Nb7CrN8 (P-3m1)

This crystal was derived from Mo7CrN8 (P3m1; itself made from MoN by substitution) by replacing Mo by Nb.

We optimised the atoms and lattice with plane-wave PBEsol in Quantum ESPRESSO, keeping the symmetry. For comparison we relaxed it with the machine-learned potential SevenNet-l3i5.

Computing times, on virtual CPUs of a shared server
Method | k-points | One run
PBEsol (Quantum ESPRESSO) | 6×6×6 | 2.8 min on 8 CPUs
SevenNet-l3i5 | n/a | 1.7 s on 1 CPU
One run is the wall time to compute the 16-atom cell from scratch, at fixed geometry with those k-points, plus any analysis of its bands, orbitals and charges, which differs between methods.

The density of states is a broadened average over interpolated bands, and can be 20% or more from the value at the Fermi level itself. The properties listed below are for a state with no moment on Cr.

The crystal is trigonal (P-3m1). Its primitive cell in extended XYZ format, in Å:
16
Lattice="-2.883 4.9935 0 -2.883 -4.9935 0 0 0 5.7235" pbc="T T T"
N -2.883 3.364 4.203
N -4.354 -0.815 1.416
N -1.412 -0.815 1.416
N -4.354 0.815 4.203
N -1.412 0.815 4.203
N -2.883 -3.364 1.416
N -2.883 1.664 1.385
N -2.883 -1.664 4.234
Cr 0 0 2.809
Nb -2.883 0 2.81
Nb -1.442 -2.497 5.671
Nb -4.324 -2.497 5.671
Nb -1.442 2.497 2.81
Nb -4.324 2.497 2.81
Nb -2.883 0 5.671
Nb 0 0 5.671

Property | PBEsol | SevenNet-l3i5
Formation energy (eV/atom) | −1.126 | −0.797
Volume per atom (Å³) | 10.30 | 10.88
Bulk modulus (GPa) | n/a | 263
Density of states within 0.4 eV of E_F (states/eV per atom) | 0.39 | n/a

It has no band gap in PBEsol, and the states at the Fermi level are mainly Nb d and Cr d.

At 0 K, SevenNet-l3i5 finds it unstable, with imaginary vibration at the zone centre (down to 231i cm⁻¹).